Computed properties of NbTa2Mo (F-43m)

This crystal was built from NbW2Mo (F-43m) by replacing W by Ta.

Our DFT code relaxed the cell in r2SCAN, with our DFT code's soft PAW datasets, plane waves to 500 eV, Gaussian smearing of 0.1 eV. A copy was also relaxed with the hybrid HSE06 (our DFT code).

Computing times, on virtual CPUs of a shared AMD EPYC server
Method | k-points | One run
r2SCAN (our DFT code) | 9×9×9 | 24 s on 1 CPU
SCAN+rVV10 (VASP) | 9×9×9 | not given
rSCAN (GPAW) | 9×9×9 | not given
HSE06 (our DFT code) | 7×7×7 | 60 s on 2 CPUs
HISS (our DFT code) | 7×7×7 | 59 s on 2 CPUs
PBEsol+DMFT (w2dynamics) | 16×16×16 | not given
One run is the wall time to compute the 4-atom cell from scratch, at fixed geometry with those k-points, plus any analysis of its bands, orbitals and charges, which differs between methods. DMFT's k-points and times are for primitive cells, which can have fewer atoms, and one run covers its bands and all the iterations of its loop.

The plasma energy is the unscreened one, from the bands' slopes on the Fermi surface, which was sampled on a fine grid of its own, and not on the k-mesh. It is not the plasmon's energy, which is shifted by transitions between bands. Among metals that have been measured, Drude fits to optical data mostly come within 10% of such values for simple and noble metals. They are up to about 40% lower for transition metals and their compounds, and lower still for strongly correlated ones. Spin-orbit coupling can matter with Ta: in tests on metals with 5d elements, it lowered the plasma energy by 5% typically and 17% at most. The resistivity is only the part that phonons cause in a perfect, ordered crystal, by the Boltzmann equation with harmonic phonons and no thermal expansion. ABINIT's is scaled to our DFT code's PBEsol plasma energy. In tests, half of 74 compounds measured 1.1 to 2 times r2SCAN's value, or 1.2 to 2.1 times PBEsol's, in part from their defects. A quarter measured more, carbides often several times as much, and a few about a third less than was computed. Spin-orbit coupling is left out, and can matter with Ta: in tests with Ta, W, Re, Ir and Pt, leaving it out put the resistivity 4 to 36% low. HSE06 tends to make a metal's bands too wide and its moments too large, so a GGA is often nearer to measurement.

Method | Formation energy (eV/atom) | Volume per atom (Å³) | Resistivity from phonons at 300 K (mean over directions), in μΩ cm | Drude plasma energy (mean over directions), in eV
r2SCAN | −0.052 | 17.30 | 11.23 | 8.36
HSE06 | −0.050 | 17.20 | n/a | n/a

It has no band gap in r2SCAN, and the states at the Fermi level are mainly Ta d and Nb d. It has none in HSE06 or HISS either. Dynamical mean-field theory (PBEsol+DMFT in w2dynamics; U = 3.2 eV and J = 0.53 eV on Mo d; U = 3 eV and J = 0.48 eV on Nb d) describes the paramagnet at 600 K. Such results depend on U and J. The paramagnet is a Fermi liquid. It has a mass enhancement of 1.0 and no large unscreened d moment.

At 0 K, r2SCAN finds no imaginary vibration in a supercell of 256 atoms.

data_NbTa2Mo
_symmetry_space_group_name_H-M 'F-43m'
_symmetry_Int_Tables_number 216
_cell_length_a 6.517
_cell_length_b 6.517
_cell_length_c 6.517
_cell_angle_alpha 90
_cell_angle_beta 90
_cell_angle_gamma 90
loop_
_atom_site_label
_atom_site_fract_x
_atom_site_fract_y
_atom_site_fract_z
Nb1 0 0 0
Mo1 0.25 0.25 0.75
Ta1 0 0 0.5
Ta2 0.25 0.25 0.25